Orthorhombic LaCoIr from first principles

This crystal was built from UIr2 (Fd-3m) by replacing U by La, then replacing 50% of the Ir by Co in an ordered pattern.

r2SCAN: meta-GGA DFT (our DFT code), gave the structure
HSE06: hybrid DFT (our DFT code), relaxed for itself
PBEsol: plane-wave DFT (our DFT code), relaxed for itself
PBEsol+SOC: plane-wave DFT (VASP), at the r2SCAN geometry

Computing times, on virtual CPUs of a shared AMD EPYC server
Method | k-points | One run
r2SCAN (our DFT code) | 8×8×8 | 63 s on 1 CPU
PBEsol (our DFT code) | 8×8×8 | 38 s on 1 CPU
PBEsol+SOC (VASP) | 8×8×8 | not given
rMS-RPBEl (VASP) | 8×8×8 | not given
r2SCAN+rVV10 (our DFT code) | 8×8×8 | 43 s on 1 CPU
HSE06 (our DFT code) | 7×7×7 | 76 s on 4 CPUs
One run is the wall time to compute the 6-atom cell from scratch, at fixed geometry with those k-points, plus any analysis of its bands, orbitals and charges, which differs between methods.

The properties listed below are for a state with no moment on Co. HSE06 tends to make a metal's bands too wide and its moments too large, so a GGA is often nearer to measurement. The density of states is a broadened average over interpolated bands, and can be 20% or more from the value at the Fermi level itself.

The crystal is orthorhombic (Imma). Its primitive cell in extended XYZ format, in Å:
6
Lattice="0 3.8678 3.8678 3.668 0.0915 3.7763 3.668 3.7763 0.0915" pbc="T T T"
Co 2.751 1.013 2.855
Co 2.751 2.855 1.013
Ir 0.917 2.901 2.901
Ir 0.917 0.967 0.967
La 5.469 5.802 5.802
La 3.701 3.868 3.868

Formation energy (eV/atom): r2SCAN gives −0.337, HSE06 gives −0.182, PBEsol gives −0.402
Volume per atom (Å³): r2SCAN gives 17.43, HSE06 gives 17.19, PBEsol gives 16.96
Bulk modulus (GPa): PBEsol gives 163
Density of states within 0.4 eV of E_F (states/eV per atom): r2SCAN gives 1.09, HSE06 gives 0.54, PBEsol gives 1.21, PBEsol+SOC gives 1.25
Shear modulus (GPa): PBEsol gives 49
Debye temperature from elasticity (K): PBEsol gives 255

It has no band gap in r2SCAN, and the states at the Fermi level are mainly Co d and Ir d. It has none in HSE06 either. The machine-learned potential MACE-MPA-0 disagrees on the shear modulus, giving 28 GPa.

At 0 K, r2SCAN finds no imaginary vibration at the zone centre. Its r2SCAN energy of mixing from LaIr2 and LaCo2 in the Fd-3m structure is +11 meV/atom.